Relaxed structures: TeBr4

One point defect at a time was put into TeBr4: Te vacancy; Te interstitial; Li interstitial. The perfect cell has 30 atoms. Its lattice was held, and the atoms relaxed.

TeBr4 (P-1), relaxed in rVV10:
{"group": "P-1", "cell": {"a": 6.855, "b": 7.338, "c": 7.339, "alpha": 64.81, "beta": 89.88, "gamma": 89.89}, "sites": [["Br", "2i", 0.0783, 0.262, 0.0021], ["Br", "2i", 0.0918, 0.7474, 0.5101], ["Br", "2i", 0.408, 0.4897, 0.2528], ["Br", "2i", 0.4217, 0.9976, 0.7381], ["Te", "2i", 0.25, 0.8361, 0.1639]]}

A neutral Te vacancy in TeBr4 (P-1), 30-atom cell, relaxed in rVV10:
29
Lattice="-6.2127 -3.9328 6.8246 6.1786 -3.9312 6.8839 -0.0156 7.867 6.8559" pbc="T T T"
Te -0.203 1.238 1.78
Br -1.801 -0.994 2.958
Br 1.481 1.057 3.934
Te -0.285 -1.061 5.482
Br 4.4 -3.11 6.293
Br -1.296 4.536 6.323
Br -1.866 -2.861 6.386
Br -1.628 0.917 6.433
Br 1.425 -1.253 7.434
Br 2.195 2.539 7.401
Br 0.166 4.14 8.678
Br -1.723 -5.015 9.695
Br 4.294 -1.081 9.744
Br -1.664 -0.904 9.741
Br 1.613 0.756 10.778
Br -4.396 1.05 10.888
Br 1.308 4.354 10.89
Br 1.289 -3.1 10.983
Te 0.003 -1.017 11.745
Br -1.584 1.25 13.081
Br -2.195 -2.778 13.3
Br -4.489 3.113 14.234
Br 1.592 -0.975 14.256
Br 1.141 -4.717 14.385
Br 1.533 2.952 14.423
Te -0.096 1.212 15.359
Br -1.592 -1.241 16.713
Br 1.54 0.981 17.731
Te 0.112 -1.234 18.851

A neutral Te interstitial in TeBr4 (P-1), 30-atom cell, relaxed in rVV10:
31
Lattice="-6.2127 -3.9328 6.8246 6.1786 -3.9312 6.8839 -0.0156 7.867 6.8559" pbc="T T T"
Br 1.656 0.997 3.869
Te -0.208 -1.871 4.716
Br 4.68 -2.768 6.221
Br -1.466 0.977 6.242
Br -1.536 -3.154 6.485
Br 1.847 -1.017 7.254
Br -4.267 -0.72 7.406
Br 1.581 2.952 7.446
Te 0.28 0.899 8.291
Te -5.96 -2.355 8.465
Te -1.5 5.126 9.225
Br 4.897 -0.559 9.525
Br -1.694 -4.864 9.65
Br 4.233 -3.953 9.612
Br -1.569 -1.095 9.716
Br -1.525 2.532 9.895
Br 1.769 0.806 10.71
Br 1.532 -2.989 10.974
Br -4.559 1.014 10.977
Br 1.776 4.461 11.149
Te -0.02 -1.247 12.002
Br 4.46 0.887 12.882
Br -1.638 -2.952 13.054
Br -1.711 1.018 13.258
Br 1.607 -0.979 14.315
Br -4.677 2.879 14.291
Br 1.521 2.966 14.369
Te -0.091 1.274 15.453
Br -1.691 -0.981 16.596
Br 1.513 1.056 17.825
Te -0.037 -1.19 18.879

A neutral Li interstitial in TeBr4 (P-1), 30-atom cell, spin-polarized, relaxed in rVV10:
31
Lattice="-6.2127 -3.9328 6.8246 6.1786 -3.9312 6.8839 -0.0156 7.867 6.8559" pbc="T T T"
Te -0.023 1.274 1.748
Br -1.771 -0.963 2.554
Br 1.621 0.903 3.974
Te -0.071 -1.378 5.214
Br -1.72 -3.075 6.192
Br 4.551 -2.831 6.259
Br -1.57 0.9 6.36
Br -4.598 -0.931 7.521
Br 1.571 3.024 7.507
Br 1.876 -0.788 7.706
Te 0.099 1.129 8.619
Li -0.158 4.935 8.58
Br -1.665 -4.858 9.629
Br -1.634 3.008 9.582
Br -1.609 -1.035 9.733
Br 4.67 -0.964 9.84
Br -4.61 1.005 10.844
Br 1.501 4.814 10.812
Br 1.611 -3.031 10.976
Br 1.592 1.087 10.968
Te 0.022 -1.321 12.049
Br -1.622 -2.994 13.109
Br -1.698 1.002 13.145
Br 4.592 0.955 13.05
Br -4.639 2.857 14.225
Br 1.634 -1.008 14.269
Br 1.464 3.09 14.269
Te -0.068 1.361 15.361
Br -1.663 -1.036 16.544
Br 1.597 1.064 17.657
Te -0.04 -1.183 18.745
